Relaxed structures: NaC4N3

The amount of B in NaC4N3 was varied, by putting it in place of one C atom (site 2 of 4) in cells of 64, 32 and 16 atoms. In each cell the atoms and the lattice relaxed.

NaC4N3 (P-1), relaxed in r2SCAN:
{"group": "P-1", "cell": {"a": 3.696, "b": 7.665, "c": 9.253, "alpha": 106.14, "beta": 90.01, "gamma": 99.77}, "sites": [["C", "2i", 0.2341, 0.7707, 0.9495], ["C", "2i", 0.2512, 0.8172, 0.7003], ["C", "2i", 0.2864, 0.7075, 0.7948], ["C", "2i", 0.3581, 0.5293, 0.734], ["N", "2i", 0.1898, 0.8191, 0.0775], ["N", "2i", 0.2233, 0.9081, 0.6202], ["N", "2i", 0.4158, 0.3801, 0.6848], ["Na", "2i", 0.1795, 0.8488, 0.3408]]}

NaC4N3 (P-1), relaxed in r2SCAN+D4:
{"group": "P-1", "cell": {"a": 3.652, "b": 7.633, "c": 9.204, "alpha": 106.24, "beta": 90.02, "gamma": 100.81}, "sites": [["C", "2i", 0.2341, 0.7694, 0.9499], ["C", "2i", 0.253, 0.8174, 0.7002], ["C", "2i", 0.2942, 0.7081, 0.7949], ["C", "2i", 0.3719, 0.531, 0.7335], ["N", "2i", 0.1826, 0.8165, 0.0779], ["N", "2i", 0.2203, 0.9082, 0.62], ["N", "2i", 0.4348, 0.3827, 0.6835], ["Na", "2i", 0.1707, 0.8477, 0.3413]]}

B substituting for C (site 2 of 4) in NaC4N3 (P-1), 3.12% B, spin-polarized, relaxed in r2SCAN:
64
Lattice="6.1565 -7.6502 -0.1715 -3.7331 -2.5192 -8.8837 4.7996 5.097 -8.9332" pbc="T T T"
C 3.37 0.822 -16.054
C 2.916 -0.382 -15.513
C 6.071 -5.743 -15.324
N 2.544 -1.394 -15.073
Na 4.448 -3.051 -14.84
N 6.244 -4.839 -14.611
N 8.188 -2.889 -12.554
N 4.558 -2.765 -12.379
N 0.846 -2.806 -12.348
Na 6.476 -4.539 -12.089
Na 2.765 -4.487 -12.032
Na 3.838 3.106 -12.001
N 4.586 -6.22 -11.814
B 8.402 -1.913 -11.755
N 5.799 1.443 -11.803
C 4.76 -1.867 -11.666
N 2.144 1.355 -11.733
C 1.048 -1.923 -11.615
C 4.212 -7.237 -11.392
C 5.439 0.426 -11.366
C 1.763 0.348 -11.295
C 3.751 -8.449 -10.872
C 1.301 -0.856 -10.76
C 5.006 -0.787 -10.824
N 2.69 -4.08 -9.682
N 6.34 -4.087 -9.734
N -0.99 -4.125 -9.641
N 3.91 3.489 -9.626
C 3.52 -8.566 -9.492
C 8.425 -0.843 -9.469
C 1.066 -0.959 -9.381
C 4.774 -0.889 -9.444
C 6.154 -4.128 -8.592
C -1.189 -4.179 -8.5
C 2.491 -4.136 -8.541
C 3.693 3.437 -8.489
N 3.326 -8.628 -8.352
N 4.586 -0.947 -8.302
N 8.22 -0.921 -8.331
N 0.875 -1.009 -8.24
C 2.246 -4.244 -7.164
C 5.918 -4.236 -7.212
C 3.429 3.342 -7.113
C 5.476 -5.459 -6.704
C 1.78 -5.454 -6.644
C 2.975 2.135 -6.58
C 6.168 -3.171 -6.354
N 5.116 -6.492 -6.312
C -1.16 -3.2 -6.278
C 2.497 -3.176 -6.309
N 1.393 -6.471 -6.229
N 2.603 1.122 -6.144
Na 3.317 -8.162 -5.986
Na 0.801 -0.532 -5.901
Na 4.491 -0.54 -5.95
N -0.938 -2.305 -5.567
N 2.7 -2.288 -5.584
N 6.372 -2.282 -5.629
N 0.897 -0.236 -3.405
Na 2.745 -1.962 -3.114
N 4.681 -3.64 -2.894
C 1.092 0.65 -2.676
C 4.312 -4.641 -2.435
C 3.858 -5.86 -1.916

B substituting for C (site 2 of 4) in NaC4N3 (P-1), 3.12% B, spin-polarized, relaxed in PBEsol:
64
Lattice="6.5161 -8.0742 -0.0313 -3.7937 -2.3673 -8.9743 4.5222 5.0949 -8.9615" pbc="T T T"
C 3.22 0.788 -16.112
C 2.932 -0.461 -15.557
C 6.148 -6.034 -15.293
N 2.694 -1.515 -15.105
Na 4.538 -3.233 -14.869
N 6.241 -5.097 -14.595
N 8.257 -3.214 -12.504
N 4.604 -2.909 -12.382
N 0.835 -2.826 -12.389
Na 6.455 -4.76 -12.06
Na 2.68 -4.571 -12.058
Na 3.433 3.163 -12.041
N 4.422 -6.357 -11.804
N 5.361 1.431 -11.834
N 1.647 1.464 -11.787
B 8.4 -2.214 -11.717
C 4.748 -1.994 -11.666
C 0.965 -1.931 -11.644
C 4.163 -7.411 -11.366
C 5.161 0.369 -11.384
C 1.412 0.411 -11.336
C 3.851 -8.663 -10.822
C 4.92 -0.892 -10.828
C 1.128 -0.844 -10.789
N 6.288 -4.345 -9.705
N 2.631 -4.153 -9.714
N -1.083 -4.095 -9.703
N 3.584 3.466 -9.663
C 3.739 -8.8 -9.427
C 8.447 -1.142 -9.421
C 1.017 -0.981 -9.395
C 4.804 -1.024 -9.434
C 2.526 -4.235 -8.555
C 6.211 -4.406 -8.543
C -1.182 -4.177 -8.544
C 3.46 3.403 -8.505
N 3.65 -8.876 -8.267
N 8.338 -1.242 -8.263
N 4.711 -1.102 -8.274
N 0.929 -1.049 -8.235
C 2.394 -4.384 -7.164
C 6.109 -4.545 -7.148
C 3.306 3.289 -7.112
C 5.848 -5.814 -6.621
C 2.089 -5.643 -6.639
C 3.018 2.041 -6.556
C 6.275 -3.455 -6.297
C 2.562 -3.3 -6.305
C -1.122 -3.204 -6.316
N 5.634 -6.891 -6.214
N 1.834 -6.705 -6.218
N 2.779 0.985 -6.109
Na 3.698 -8.454 -5.892
Na 4.604 -0.731 -5.913
Na 0.862 -0.576 -5.896
N 6.411 -2.545 -5.571
N 2.699 -2.4 -5.567
N -0.97 -2.283 -5.608
N 0.889 -0.239 -3.385
Na 2.693 -2.06 -3.086
N 4.555 -3.811 -2.845
C 0.995 0.676 -2.661
C 4.326 -4.861 -2.382
C 4.048 -6.125 -1.851

B substituting for C (site 2 of 4) in NaC4N3 (P-1), 6.25% B, spin-polarized, relaxed in r2SCAN:
32
Lattice="7.3015 -0.084 -0.1296 -1.115 -7.6906 -0.0585 3.636 -2.5895 -9.0455" pbc="T T T"
C 9.86 -4.303 -8.728
C 6.183 -4.244 -8.66
N 7.086 -8.767 -8.436
N 3.452 -8.725 -8.407
C 9.604 -4.423 -7.354
C 5.955 -4.361 -7.28
C 5.543 -5.593 -6.768
C 9.167 -5.645 -6.841
N 8.805 -6.671 -6.427
N 5.208 -6.633 -6.369
C 2.494 -3.26 -6.365
C 6.191 -3.292 -6.42
Na 7.037 -8.323 -6.067
Na 3.396 -8.281 -6.028
N 6.388 -2.401 -5.696
N 2.644 -2.362 -5.639
N 3.451 -8.091 -3.662
N 7.143 -7.99 -3.597
Na 6.386 -2.016 -3.2
Na 2.812 -1.988 -3.127
C 7.311 -7.096 -2.871
N 4.661 -3.764 -2.884
B 3.633 -7.133 -2.835
N 0.958 -3.673 -2.837
C 4.3 -4.766 -2.422
C 0.62 -4.702 -2.411
C 3.862 -5.993 -1.91
C 0.212 -5.932 -1.885
N 2.73 -1.602 -0.758
N 6.432 -1.646 -0.821
C -0.004 -6.06 -0.504
C 3.641 -6.089 -0.53

B substituting for C (site 2 of 4) in NaC4N3 (P-1), 6.25% B, spin-polarized, relaxed in PBEsol:
32
Lattice="7.3413 -0.3401 -0.0295 -0.8527 -7.8419 0.0053 3.6221 -2.6875 -9.0139" pbc="T T T"
C 9.918 -4.691 -8.592
C 6.2 -4.512 -8.58
N 7.427 -9.147 -8.276
N 3.761 -8.91 -8.294
C 9.758 -4.818 -7.201
C 6.093 -4.641 -7.185
C 9.47 -6.074 -6.659
C 5.845 -5.904 -6.641
C 6.256 -3.535 -6.349
C 2.524 -3.366 -6.336
N 9.229 -7.135 -6.228
N 5.642 -6.976 -6.216
Na 7.387 -8.737 -5.906
Na 3.725 -8.544 -5.894
N 6.395 -2.61 -5.645
N 2.608 -2.435 -5.63
N 3.749 -8.416 -3.538
N 7.444 -8.39 -3.407
Na 6.317 -2.234 -3.114
Na 2.778 -2.078 -3.098
N 8.151 -4.035 -2.876
N 4.515 -3.951 -2.832
C 7.554 -7.465 -2.698
B 3.874 -7.433 -2.726
C 4.294 -4.994 -2.352
C 0.599 -4.753 -2.395
C 4.027 -6.256 -1.812
C 0.344 -6.012 -1.835
N 6.425 -1.933 -0.735
N 2.662 -1.759 -0.727
C 3.909 -6.365 -0.421
C 0.232 -6.143 -0.44

B substituting for C (site 2 of 4) in NaC4N3 (P-1), 6.25% B, spin-polarized, relaxed in r2SCAN+D4:
32
Lattice="7.2246 -0.0016 -0.1861 -1.1894 -7.6358 -0.0854 3.6391 -2.5682 -9.0204" pbc="T T T"
C 9.79 -4.202 -8.762
C 6.153 -4.181 -8.666
N 6.925 -8.631 -8.47
N 3.333 -8.654 -8.413
C 9.487 -4.309 -7.397
C 5.876 -4.286 -7.295
C 9.004 -5.517 -6.891
C 5.414 -5.502 -6.794
N 8.604 -6.529 -6.482
N 5.038 -6.531 -6.404
C 6.131 -3.226 -6.431
C 2.476 -3.237 -6.348
Na 3.274 -8.202 -6.056
Na 6.873 -8.196 -6.118
N 6.343 -2.342 -5.704
N 2.642 -2.345 -5.618
N 3.346 -7.982 -3.702
N 7 -7.858 -3.677
Na 6.371 -1.948 -3.236
Na 2.821 -1.96 -3.134
B 3.541 -7.024 -2.879
C 7.185 -6.971 -2.948
N 4.682 -3.697 -2.919
N 1.017 -3.666 -2.834
C 4.278 -4.682 -2.459
C 0.639 -4.683 -2.416
C 3.787 -5.891 -1.954
C 0.183 -5.899 -1.9
N 6.4 -1.575 -0.872
N 2.739 -1.571 -0.782
C 3.52 -5.977 -0.582
C -0.082 -6.017 -0.527

B substituting for C (site 2 of 4) in NaC4N3 (P-1), 12.5% B, spin-polarized, relaxed in r2SCAN:
16
Lattice="3.4307 -0.2594 0.0371 0.6153 8.1379 -0.2815 0.0807 2.2743 8.6993" pbc="T T T"
C 3.019 5.78 0.302
N 1.016 2.126 0.651
C 3.013 5.888 1.701
C 3.102 7.147 2.294
C 2.918 4.721 2.462
N 3.177 8.211 2.755
N 2.837 3.714 3.034
Na 0.985 2.051 3.115
N 1.29 6.436 5.388
N 0.945 1.851 5.506
Na 3.148 8.202 5.46
C 1.212 5.478 6.042
B 1.023 2.976 6.103
C 1.116 4.301 6.79
N 3.104 7.957 7.847
C 1.108 4.386 8.19

B substituting for C (site 2 of 4) in NaC4N3 (P-1), 12.5% B, spin-polarized, relaxed in PBEsol:
16
Lattice="3.4418 -0.2593 0.0359 0.6158 8.1349 -0.1449 0.0863 2.429 8.9865" pbc="T T T"
C 3.048 6.02 0.377
N 0.993 1.798 0.717
C 3.027 5.962 1.781
C 2.925 4.712 2.4
C 3.108 7.139 2.528
N 2.839 3.644 2.865
N 3.176 8.139 3.129
Na 0.983 2.019 3.185
N 0.962 2.069 5.562
Na 3.17 8.422 5.801
N 1.304 6.65 5.985
B 1.033 3.119 6.295
C 1.219 5.615 6.523
C 1.117 4.359 7.135
N 3.15 8.469 8.199
C 1.097 4.3 8.537

B substituting for C (site 2 of 4) in NaC4N3 (P-1), 12.5% B, spin-polarized, relaxed in r2SCAN+D4:
16
Lattice="3.3936 -0.2555 0.0328 0.616 8.1027 -0.3267 0.0684 2.2115 8.5386" pbc="T T T"
C 2.988 5.648 0.266
N 1.013 2.256 0.637
C 2.981 5.822 1.658
C 3.07 7.107 2.188
C 2.884 4.692 2.472
N 3.145 8.194 2.595
Na 0.97 2.044 3.066
N 2.801 3.711 3.086
N 1.276 6.349 5.121
Na 3.112 8.095 5.3
N 0.925 1.778 5.455
C 1.197 5.424 5.821
B 1.005 2.929 5.998
C 1.1 4.284 6.622
N 3.062 7.715 7.656
C 1.093 4.423 8.016
